Relaxed structures: CsBC2F8

Films of CsBC2F8 with (010) faces were cut to different thicknesses. Each has the bulk's composition, and bare surfaces. The in-plane lattice was held at the bulk's, and all atoms relaxed.

CsBC2F8 (P21/m), relaxed in HSE06 (VASP):
{"group": "P2_1/m", "cell": {"a": 6.08, "b": 7.611, "c": 8.296, "beta": 100.93}, "sites": [["B", "2e", 0.3219, 0.75, 0.2035], ["C", "2e", 0.3171, 0.75, 0.4027], ["C", "2e", 0.4239, 0.25, 0.8357], ["Cs", "2e", 0.0161, 0.25, 0.2208], ["F", "2e", 0.4282, 0.25, 0.0011], ["F", "2e", 0.4775, 0.25, 0.497], ["F", "4f", 0.2087, 0.608, 0.4509], ["F", "4f", 0.2106, 0.5991, 0.1307], ["F", "4f", 0.2995, 0.1074, 0.7764]]}

CsBC2F8 (P21/m), relaxed in PBEsol (GPAW):
{"group": "P2_1/m", "cell": {"a": 6.088, "b": 7.495, "c": 8.185, "beta": 101.22}, "sites": [["B", "2e", 0.3152, 0.75, 0.2016], ["C", "2e", 0.3098, 0.75, 0.4036], ["C", "2e", 0.4304, 0.25, 0.8368], ["Cs", "2e", 0.0154, 0.25, 0.2211], ["F", "2e", 0.4346, 0.25, 0.0052], ["F", "2e", 0.4845, 0.25, 0.4933], ["F", "4f", 0.2003, 0.6051, 0.4517], ["F", "4f", 0.2033, 0.5961, 0.1269], ["F", "4f", 0.3059, 0.1045, 0.7756]]}

The (010) surface of CsBC2F8 (P21/m), 3.8 Å film, relaxed in HSE06 (VASP):
12
Lattice="8.2959 0.0242 0 -1.1718 5.9767 0 0 0 15.3076" pbc="T T F"
F 6.243 4.825 6.508
F 6.214 1.899 6.57
F 3.54 4.66 6.575
Cs 1.595 0.196 7.654
C 6.486 2.658 7.654
F -0.419 2.764 7.654
F 3.619 2.785 7.654
C 4.121 4.069 7.654
B 5.789 4.145 7.654
F 6.214 1.899 8.737
F 3.54 4.66 8.733
F 6.243 4.825 8.799

The (010) surface of CsBC2F8 (P21/m), 3.8 Å film, relaxed in PBEsol (GPAW):
12
Lattice="8.1858 -0.0093 0 -1.1801 5.9707 0 0 0 15.3076" pbc="T T F"
F 6.094 4.833 6.501
F 6.23 1.903 6.566
F 3.406 4.538 6.569
Cs 1.49 0.208 7.654
F 3.576 2.657 7.654
C 6.451 2.68 7.654
F -0.34 2.905 7.654
C 4.013 3.972 7.654
B 5.675 4.129 7.654
F 6.23 1.903 8.741
F 3.406 4.538 8.738
F 6.094 4.833 8.806

The (010) surface of CsBC2F8 (P21/m), 3.8 Å film, relaxed in r2SCAN (VASP):
12
Lattice="8.1269 0.0165 0 -1.1529 5.8029 0 0 0 15.3076" pbc="T T F"
F 6.144 4.706 6.502
F 6.052 1.775 6.564
F 3.434 4.596 6.568
Cs 1.677 0.136 7.654
C 6.336 2.536 7.654
F -0.381 2.625 7.654
F 3.484 2.707 7.654
C 4.015 3.994 7.654
B 5.679 4.037 7.654
F 6.052 1.775 8.743
F 3.434 4.596 8.74
F 6.144 4.706 8.806

The (010) surface of CsBC2F8 (P21/m), 7.5 Å film, relaxed in HSE06 (VASP):
24
Lattice="8.2959 0.0242 0 -1.1718 5.9767 0 0 0 19.0803" pbc="T T F"
F 6.121 1.877 6.204
F 3.693 4.62 6.409
F 6.391 4.82 6.642
F -0.448 2.478 7.364
C 6.472 2.46 7.367
F 3.607 2.725 7.451
C 4.18 3.97 7.492
B 5.841 3.958 7.596
Cs 1.822 0.026 7.84
F 6.155 1.566 8.354
F 3.584 4.583 8.569
F 6.224 4.399 8.889
F 0.9 1.602 10.191
F 3.54 1.418 10.512
F 0.97 4.435 10.727
Cs 5.302 5.975 11.241
B 1.284 2.043 11.484
C 2.944 2.031 11.589
F 3.517 3.276 11.63
C 0.652 3.54 11.713
F 7.573 3.523 11.716
F 0.734 1.181 12.438
F 3.431 1.381 12.672
F 1.003 4.124 12.876

The (010) surface of CsBC2F8 (P21/m), 7.5 Å film, relaxed in PBEsol (GPAW):
24
Lattice="8.1858 -0.0093 0 -1.1801 5.9707 0 0 0 19.0803" pbc="T T F"
F 6.118 1.823 6.437
F 3.595 4.761 6.496
F 6.317 4.785 6.511
F 3.56 2.796 7.421
C 6.421 2.537 7.542
C 4.121 4.047 7.526
F -0.38 2.598 7.585
B 5.786 4.051 7.582
Cs 1.798 0.062 7.825
F 6.063 1.756 8.615
F 3.548 4.588 8.66
F 6.2 4.658 8.807
F 0.805 1.303 10.273
F 3.458 1.373 10.421
F 0.942 4.205 10.465
Cs 5.207 5.9 11.255
B 1.22 1.91 11.498
C 0.585 3.424 11.538
F 7.386 3.364 11.495
C 2.885 1.915 11.554
F 3.446 3.166 11.659
F 0.689 1.177 12.57
F 3.411 1.2 12.584
F 0.888 4.139 12.643

The (010) surface of CsBC2F8 (P21/m), 7.5 Å film, relaxed in r2SCAN (VASP):
24
Lattice="8.1269 0.0165 0 -1.1529 5.8029 0 0 0 19.0803" pbc="T T F"
F 5.95 1.771 6.173
F 3.548 4.578 6.594
F 6.251 4.69 6.682
F -0.407 2.32 7.326
C 6.331 2.314 7.353
F 3.476 2.611 7.523
B 5.736 3.811 7.647
C 4.078 3.85 7.619
Cs 0.673 5.761 7.878
F 6.018 1.379 8.321
F 3.528 4.406 8.765
F 6.188 4.211 8.937
F 0.786 1.609 10.143
F 3.446 1.414 10.315
F 0.956 4.441 10.759
Cs 6.301 0.058 11.203
B 1.237 2.009 11.433
C 2.896 1.969 11.461
F 3.498 3.209 11.557
C 0.643 3.505 11.728
F 7.381 3.499 11.754
F 0.723 1.13 12.398
F 3.426 1.242 12.486
F 1.024 4.049 12.907

The (010) surface of CsBC2F8 (P21/m), 11.3 Å film, relaxed in HSE06 (VASP):
36
Lattice="8.2959 0.0242 0 -1.1718 5.9767 0 0 0 22.8531" pbc="T T F"
F 6.125 1.983 6.236
F 3.675 4.453 6.239
F 6.329 4.959 6.632
F -0.444 2.683 7.337
C 6.475 2.608 7.378
C 4.141 4.044 7.441
F 3.59 2.802 7.635
B 5.792 4.085 7.586
Cs 1.747 0.158 7.672
F 6.221 1.729 8.387
F 3.512 4.843 8.36
F 6.131 4.541 8.881
F 0.82 1.305 10.279
F 3.482 1.287 10.346
F 1.048 4.23 10.341
C 2.959 1.935 11.427
B 1.3 1.969 11.427
F 3.554 3.161 11.427
F -0.673 3.473 11.427
C 0.69 3.489 11.427
Cs 5.262 5.92 11.427
F 3.482 1.287 12.507
F 1.048 4.23 12.512
F 0.82 1.305 12.574
F 6.131 4.541 13.972
F 6.221 1.729 14.466
F 3.512 4.843 14.493
Cs 1.747 0.158 15.181
F 3.59 2.802 15.218
B 5.792 4.085 15.267
C 4.141 4.044 15.412
C 6.475 2.608 15.475
F -0.444 2.683 15.516
F 6.329 4.959 16.222
F 6.125 1.983 16.617
F 3.675 4.453 16.614

The (010) surface of CsBC2F8 (P21/m), 11.3 Å film, relaxed in PBEsol (GPAW):
36
Lattice="8.1858 -0.0093 0 -1.1801 5.9707 0 0 0 22.8531" pbc="T T F"
F 3.574 4.734 6.39
F 6.042 1.843 6.475
F 6.282 4.811 6.505
F 3.492 2.852 7.473
C 4.067 4.104 7.489
F -0.441 2.633 7.592
C 6.356 2.576 7.567
B 5.73 4.095 7.582
Cs 1.725 0.101 7.724
F 3.477 4.741 8.56
F 6.01 1.818 8.653
F 6.128 4.713 8.804
F 0.777 1.224 10.275
F 3.442 1.193 10.34
F 1.024 4.155 10.336
C 2.921 1.848 11.427
B 1.262 1.89 11.427
F 3.527 3.074 11.427
C 0.659 3.415 11.427
F 7.474 3.398 11.427
Cs 5.18 5.823 11.427
F 3.442 1.193 12.513
F 1.024 4.155 12.517
F 0.777 1.224 12.578
F 6.128 4.713 14.049
F 6.01 1.818 14.2
F 3.477 4.741 14.293
Cs 1.725 0.101 15.129
F -0.441 2.633 15.261
C 6.356 2.576 15.286
B 5.73 4.095 15.271
F 3.492 2.852 15.38
C 4.067 4.104 15.365
F 6.282 4.811 16.348
F 6.042 1.843 16.378
F 3.574 4.734 16.463

The (010) surface of CsBC2F8 (P21/m), 11.3 Å film, relaxed in r2SCAN (VASP):
36
Lattice="8.1269 0.0165 0 -1.1529 5.8029 0 0 0 22.8531" pbc="T T F"
F 5.975 1.713 6.537
F 3.503 4.614 6.524
F 6.217 4.681 6.525
F -0.407 2.496 7.586
C 6.326 2.467 7.609
F 3.47 2.739 7.628
C 4.052 3.994 7.61
B 5.711 3.983 7.631
Cs 1.78 0.089 7.706
F 6.02 1.716 8.719
F 3.499 4.639 8.7
F 6.158 4.604 8.829
F 0.768 1.225 10.272
F 3.43 1.205 10.337
F 0.987 4.151 10.334
B 1.245 1.887 11.427
C 2.898 1.857 11.427
F 3.503 3.089 11.427
C 0.632 3.4 11.427
F 7.384 3.395 11.427
Cs 5.12 5.764 11.427
F 3.43 1.205 12.516
F 0.987 4.151 12.519
F 0.768 1.225 12.581
F 6.158 4.604 14.024
F 6.02 1.716 14.134
F 3.499 4.639 14.153
Cs 1.78 0.089 15.147
C 6.326 2.467 15.244
F 3.47 2.739 15.225
C 4.052 3.994 15.243
B 5.711 3.983 15.222
F -0.407 2.496 15.267
F 5.975 1.713 16.316
F 3.503 4.614 16.329
F 6.217 4.681 16.328
